Relaxed structures: HfZrO4

A uniaxial stress strained HfZrO4 along [001]. Positive strain is tensile. The atoms and the rest of the lattice relaxed, so that the only stress is the imposed one.

HfZrO4 (P-4m2), -0.5% uniaxial strain along [001], relaxed in PBE (GPAW):
{"group": "P-4m2", "cell": {"a": 3.61, "c": 5.22}, "sites": [["Hf", "1c", 0.5, 0.5, 0.5], ["O", "2g", 0, 0.5, 0.1978], ["O", "2g", 0, 0.5, 0.6972], ["Zr", "1a", 0, 0, 0]]}

HfZrO4 (P-4m2), -1% uniaxial strain along [001], relaxed in PBE (GPAW):
{"group": "P-4m2", "cell": {"a": 3.612, "c": 5.194}, "sites": [["Hf", "1c", 0.5, 0.5, 0.5], ["O", "2g", 0, 0.5, 0.1993], ["O", "2g", 0, 0.5, 0.6987], ["Zr", "1a", 0, 0, 0]]}

HfZrO4 (P-4m2), -1.5% uniaxial strain along [001], relaxed in PBE (GPAW):
{"group": "P-4m2", "cell": {"a": 3.614, "c": 5.168}, "sites": [["Hf", "1c", 0.5, 0.5, 0.5], ["O", "2g", 0, 0.5, 0.2008], ["O", "2g", 0, 0.5, 0.7002], ["Zr", "1a", 0, 0, 0]]}

HfZrO4 (P-4m2), -1.5% uniaxial strain along [001], other dimensions held, relaxed in PBE (GPAW):
{"group": "P-4m2", "cell": {"a": 3.608, "c": 5.168}, "sites": [["Hf", "1c", 0.5, 0.5, 0.5], ["O", "2g", 0, 0.5, 0.2012], ["O", "2g", 0, 0.5, 0.7007], ["Zr", "1a", 0, 0, 0]]}
